Computed properties of IrPt2NiGe2 (P-4m2)

This crystal was modelled from IrPd2NiGe2 (P-4m2; itself made from PdNiGe by substitution) by replacing Pd by Pt.

How was it computed?
Structure relaxed by PBE in the program VASP. Relaxed separately: the machine-learned potential SevenNet-l3i5.

Computing times, on virtual CPUs of a shared server
Method | k-points | One run
PBE (VASP) | 10×10×6 | 2 min on 1 CPU
r2SCAN (VASP) | 10×10×6 | 4.6 min on 2 CPUs
SevenNet-l3i5 | n/a | under 1 s on 1 CPU
One run is the wall time to compute the 6-atom cell from scratch, at fixed geometry with those k-points, plus any analysis of its bands, orbitals and charges, which differs between methods.

A machine-learned potential finds that this structure, once disturbed, distorts and gains at least 15 meV per atom. The density of states is a broadened average over interpolated bands, and can be 20% or more from the value at the Fermi level itself. The properties listed below are for a state with no moment on Ni.

Where are the atoms?
data_IrPt2NiGe2
_symmetry_space_group_name_H-M 'P-4m2'
_symmetry_Int_Tables_number 115
_cell_length_a 3.75
_cell_length_b 3.75
_cell_length_c 6.375
_cell_angle_alpha 90
_cell_angle_beta 90
_cell_angle_gamma 90
loop_
_atom_site_label
_atom_site_fract_x
_atom_site_fract_y
_atom_site_fract_z
Ni1 0 0 0
Ge1 0.5 0 0.2504
Pt1 0 0.5 0.3684
Ir1 0.5 0.5 0

What does the calculation predict?
Property | Method and value
Formation energy (eV/atom) | PBE gives −0.289, SevenNet-l3i5 gives −0.315
Volume per atom (Å³) | PBE gives 14.94, SevenNet-l3i5 gives 14.91
Density of states at E_F (states/eV per atom) | PBE gives 0.38

It has no band gap in PBE, and the states at the Fermi level are mainly Pt d, Ni d and Ir d.

What is known of its stability?
At 0 K, SevenNet-l3i5 finds it unstable against strain.